Trigonal Pt4Se5Te3 from first principles

The starting structure is that of PtSe2 (P-3m1), with 3/8 of the Se replaced by Te in one ordered arrangement.

How was it computed?
PBE+D3(BJ): plane-wave DFT (VASP), gave the structure
r2SCAN: meta-GGA DFT (VASP), at the PBE+D3(BJ) geometry

Computing times, on virtual CPUs of a shared server
Method | k-points | One run
PBE+D3(BJ) (VASP) | 10×10×2 | 2 min on 2 CPUs
r2SCAN (VASP) | 10×10×2 | 8.5 min on 2 CPUs
One run is the wall time to compute the 12-atom cell from scratch, at fixed geometry with those k-points, plus any analysis of its bands, orbitals and charges, which differs between methods.

The density of states is a broadened average over interpolated bands, and can be 20% or more from the value at the Fermi level itself. The k-mesh alone can make changes of about 3% in the density of states, so its trend here is hardly resolved.

Where are the atoms?
The crystal is trigonal, P3m1 (No. 156), with a = 3.886 Å, c = 19.567 Å. Its sites are Se 1a (0, 0, 0.4477), 1a (0, 0, 0.6842), 1c (2/3, 1/3, 0.5727), 1a (0, 0, 0.9195), 1c (2/3, 1/3, 0.8088); Te 1a (0, 0, 0.1832), 1c (2/3, 1/3, 0.0557), 1c (2/3, 1/3, 0.3306); Pt 1b (1/3, 2/3, 0.9848), 1b (1/3, 2/3, 0.2565), 1b (1/3, 2/3, 0.5098), 1b (1/3, 2/3, 0.7465).

What does the calculation predict?
Method | Formation energy (eV/atom) | Volume per atom (Å³) | Density of states within 0.4 eV of E_F (states/eV per atom)
PBE+D3(BJ) | −0.361 | 21.33 | 0.33
r2SCAN | n/a | n/a | 0.29

It has no band gap in PBE+D3(BJ), and the states at the Fermi level are mainly Pt d and Se p.